Relaxed structures: Sm2OS2

Films of Sm2OS2 with (010) faces were cut to different thicknesses. Each has the bulk's composition, and bare surfaces. The in-plane lattice was held at the bulk's, and all atoms relaxed.

Sm2OS2 (P21/c), spin-polarized, relaxed in PBEsol:
{"group": "P2_1/c", "cell": {"a": 8.297, "b": 6.99, "c": 6.866, "beta": 98.44}, "sites": [["O", "4e", 0.1176, 0.5888, 0.15], ["S", "4e", 0.1724, 0.1508, 0.0543], ["S", "4e", 0.4224, 0.7263, 0.9744], ["Sm", "4e", 0.0805, 0.6305, 0.8122], ["Sm", "4e", 0.3595, 0.0551, 0.7513]]}

The (010) surface of Sm2OS2 (P21/c), 3.5 Å film, spin-polarized, relaxed in PBEsol:
10
Lattice="6.8658 -0.0001 0 -1.2171 8.2067 0 0 0 16.1639" pbc="T T F"
S 2.789 2.982 6.501
O 2.155 7.1 7.234
Sm 1.92 0.568 7.502
Sm 1.359 5.105 7.471
S -0.947 6.391 7.676
S 6.595 1.816 8.488
Sm 4.29 3.102 8.693
Sm 3.728 7.639 8.661
O 3.494 1.107 8.93
S 2.859 5.225 9.663
